Relaxed structures: SiO2

In SiO2, every Si atom was replaced by C, Ge or Sn. Each began in the structure of SiO2, and the atoms and the lattice relaxed within its symmetry.

SiO2 (C2221), relaxed in MS2 (VASP):
{"group": "C222_1", "cell": {"a": 4.988, "b": 8.851, "c": 8.276}, "sites": [["O", "4a", 0.1719, 0.5, 0.5], ["O", "4b", 0, 0.3434, 0.25], ["O", "8c", 0.1721, 0.2798, 0.9565], ["Si", "8c", 0.0802, 0.3356, 0.4372]]}

SiO2 (C2221), relaxed in PBE (CP2K):
{"group": "C222_1", "cell": {"a": 5.012, "b": 8.878, "c": 8.36}, "sites": [["O", "4a", 0.1776, 0.5, 0.5], ["O", "4b", 0, 0.3442, 0.25], ["O", "8c", 0.1771, 0.2835, 0.9561], ["Si", "8c", 0.0783, 0.3357, 0.4373]]}

GeO2 (C2221), unstable to distortion according to a learned potential, relaxed in PBEsol (VASP):
{"group": "C222_1", "cell": {"a": 5.033, "b": 9.019, "c": 8.629}, "sites": [["Ge", "8c", 0.1129, 0.3377, 0.4367], ["O", "4a", 0.2286, 0, 0], ["O", "4b", 0, 0.3646, 0.25], ["O", "8c", 0.1499, 0.3043, 0.934]]}

SnO2 (C2221), unstable to distortion according to a learned potential, relaxed in PBEsol (VASP):
{"group": "C222_1", "cell": {"a": 5.674, "b": 9.81, "c": 9.694}, "sites": [["O", "4a", 0.2311, 0, 0.5], ["O", "4b", 0, 0.3617, 0.75], ["O", "8c", 0.1571, 0.3101, 0.438], ["Sn", "8c", 0.1086, 0.3353, 0.9359]]}

SnO2 (C2221), unstable to distortion according to a learned potential, relaxed in MS2 (VASP):
{"group": "C222_1", "cell": {"a": 5.699, "b": 9.788, "c": 9.697}, "sites": [["O", "4a", 0.235, 0, 0.5], ["O", "4b", 0, 0.3542, 0.75], ["O", "8c", 0.1567, 0.3092, 0.4396], ["Sn", "8c", 0.1083, 0.3348, 0.9359]]}

SnO2 (C2221), unstable to distortion according to a learned potential, relaxed in PBE (CP2K):
{"group": "C222_1", "cell": {"a": 5.752, "b": 10.006, "c": 9.861}, "sites": [["O", "4a", 0.2411, 0, 0], ["O", "4b", 0, 0.3686, 0.25], ["O", "8c", 0.1644, 0.3084, 0.9393], ["Sn", "8c", 0.1014, 0.3359, 0.4356]]}
